Relaxed structures: HfTiO4

In HfTiO4, one Hf atom in 4 was replaced by Zr or Ta. All runs used one cell of 24 atoms, in which the atoms and the lattice relaxed.

Zr substituting for Hf in HfTiO4 (P21212), 1 in 4, relaxed in r2SCAN (VASP):
24
Lattice="-4.7175 5.0942 0 -4.7024 -5.0802 0 -4.71 0.007 5.6302" pbc="T T T"
Zr -9.42 0.014 0.434
Hf -4.71 0.007 0.458
O -5.741 -1.715 0.82
O -8.382 1.749 0.83
O -3.679 1.729 0.82
O -5.755 3.359 0.83
O -5.813 -4.176 2.115
O -8.309 -0.89 2.115
O -3.604 -0.876 2.104
O -5.816 0.89 2.104
Ti -4.703 -2.532 2.401
Ti -4.717 2.546 2.401
Ti -11.767 0.017 3.229
Ti -7.072 0.011 3.229
O -8.17 -3.428 3.534
O -10.662 -1.639 3.525
O -5.953 -1.638 3.534
O -8.177 1.667 3.525
O -8.095 -0.808 4.815
O -10.744 0.836 4.815
O -6.045 0.842 4.794
O -8.093 4.266 4.794
Hf -7.061 -2.533 5.164
Hf -7.069 2.554 5.173

Zr substituting for Hf in HfTiO4 (P21212), 1 in 4, relaxed in PBEsol (VASP):
24
Lattice="-4.7088 5.0734 0 -4.6951 -5.0607 0 -4.7019 0.0063 5.6135" pbc="T T T"
Zr -9.404 0.013 0.435
Hf -4.702 0.006 0.457
O -5.732 -1.712 0.823
O -8.369 1.741 0.831
O -3.672 1.725 0.823
O -5.744 3.345 0.831
O -5.802 -4.16 2.11
O -8.297 -0.888 2.11
O -3.599 -0.875 2.101
O -5.804 0.888 2.101
Ti -4.696 -2.524 2.399
Ti -4.708 2.537 2.399
Ti -11.749 0.015 3.213
Ti -7.059 0.01 3.213
O -8.154 -3.416 3.519
O -10.647 -1.633 3.512
O -5.945 -1.633 3.519
O -8.161 1.658 3.512
O -8.082 -0.803 4.796
O -10.726 0.829 4.796
O -6.032 0.833 4.778
O -8.081 4.253 4.778
Hf -7.05 -2.524 5.148
Hf -7.056 2.543 5.157

Ta substituting for Hf in HfTiO4 (P21212), 1 in 4, spin-polarized, relaxed in r2SCAN (VASP):
24
Lattice="-4.6891 5.0793 0 -4.7052 -5.0941 0 -4.6972 -0.0074 5.6245" pbc="T T T"
Ta -9.394 -0.015 0.504
Hf -4.697 -0.007 0.471
O -5.73 -1.738 0.798
O -8.36 1.637 0.783
O -3.664 1.723 0.798
O -5.724 3.428 0.783
O -5.771 -4.243 2.065
O -8.329 -0.866 2.065
O -3.602 -0.908 2.097
O -5.792 0.893 2.097
Ti -4.702 -2.533 2.403
Ti -4.692 2.518 2.403
Ti -11.737 -0.013 3.232
Ti -7.052 -0.017 3.232
O -8.147 -3.412 3.522
O -10.649 -1.669 3.527
O -5.953 -1.697 3.522
O -8.14 1.64 3.527
O -8.065 -0.822 4.809
O -10.723 0.792 4.809
O -5.943 0.795 4.881
O -8.14 4.27 4.881
Hf -7.05 -2.554 5.137
Hf -7.042 2.532 5.148

Ta substituting for Hf in HfTiO4 (P21212), 1 in 4, spin-polarized, relaxed in PBEsol (VASP):
24
Lattice="-4.6763 5.0572 0 -4.6995 -5.0785 0 -4.6879 -0.0106 5.6074" pbc="T T T"
Ta -9.376 -0.021 0.5
Hf -4.688 -0.011 0.479
O -5.717 -1.742 0.799
O -8.343 1.627 0.783
O -3.658 1.721 0.799
O -5.709 3.409 0.783
O -5.77 -4.234 2.063
O -8.305 -0.866 2.063
O -3.593 -0.908 2.103
O -5.782 0.887 2.103
Ti -4.692 -2.523 2.394
Ti -4.683 2.502 2.394
Ti -11.706 -0.015 3.214
Ti -7.045 -0.028 3.214
O -8.128 -3.414 3.509
O -10.638 -1.668 3.511
O -5.948 -1.686 3.509
O -8.114 1.625 3.511
O -8.053 -0.819 4.794
O -10.698 0.777 4.794
O -5.933 0.783 4.861
O -8.119 4.253 4.861
Hf -7.038 -2.55 5.12
Hf -7.026 2.518 5.126
